Crystal record: Ru2NiPt (P4mm)

This crystal was modelled from Ru2RhPt (P4mm; itself made from Pt by substitution) by replacing Rh by Ni.

VASP relaxed the cell in PBE, with PBE PAW potentials (Ni, Ru_pv, Pt), a 450 eV cutoff, Gaussian smearing of 0.1 eV. A copy was also relaxed with the machine-learned potential PET-OMat-S.

Computing times, on virtual CPUs of a shared server
Method | k-points | One run
PBE (VASP) | 15×15×5 | 51 s on 1 CPU
SCAN (VASP) | 15×15×5 | 4.2 min on 1 CPU
PET-OMat-S | n/a | under 1 s on 1 CPU
One run is the wall time to compute the 4-atom cell from scratch, at fixed geometry with those k-points, plus any analysis of its bands, orbitals and charges, which differs between methods.

The properties listed below are for a state with no moment on Ni. The plasma energy is the unscreened one, from the bands' slopes on the Fermi surface, which was sampled on a fine grid of its own, and not on the k-mesh. It is not the plasmon's energy, which is shifted by transitions between bands. Among metals that have been measured, Drude fits to optical data mostly come within 10% of such values for simple and noble metals. They are up to about 40% lower for transition metals and their compounds, and lower still for strongly correlated ones. The mean over directions is a root mean square. Spin-orbit coupling can matter with Pt: in tests on metals with 5d elements, it lowered the plasma energy by 5% typically and 17% at most. The product ρλ of resistivity and mean free path follows from the Fermi surface alone, which was sampled on a fine grid of its own, and not on the k-mesh. It assumes one mean free path λ for all electrons, and gives neither ρ nor λ by itself. The smaller it is, the less resistivity a thin film's or wire's surfaces add. As a guide to real films it is rough: among metals that have been measured, fits to resistivity against thickness match it for some, and are larger for most, at times tenfold. The mean over directions is a harmonic one, and can be far from the value in any one direction: here the values in the basal plane and along c differ by a factor of up to 1.8. Spin-orbit coupling can matter with Pt: in tests on W and Pt, it raised ρλ by 10 to 25%.

The crystal is tetragonal (P4mm). Its primitive cell in JSON:
{"lattice_angstrom": [[2.6983, 0.0, 0.0], [0.0, 2.6983, 0.0], [0.0, 0.0, 7.4549]], "species": ["Ru", "Ru", "Ni", "Pt"], "fractional": [[0.0, 0.0, 0.9882], [0.5, 0.5, 0.7465], [0.0, 0.0, 0.5074], [0.5, 0.5, 0.2579]]}

At 0 K, PBE finds no imaginary vibration at the zone centre.

Formation energy (eV/atom): PBE gives 0.017, PET-OMat-S gives 0.024
Volume per atom (Å³): PBE gives 13.57, PET-OMat-S gives 13.55
Drude plasma energy (mean over directions), in eV: PBE gives 6.62
Resistivity times mean free path, ρλ (mean over directions), in 10⁻¹⁶ Ω m²: PBE gives 5.16

It has no band gap in PBE, and the states at the Fermi level are mainly Ru d and Ni d.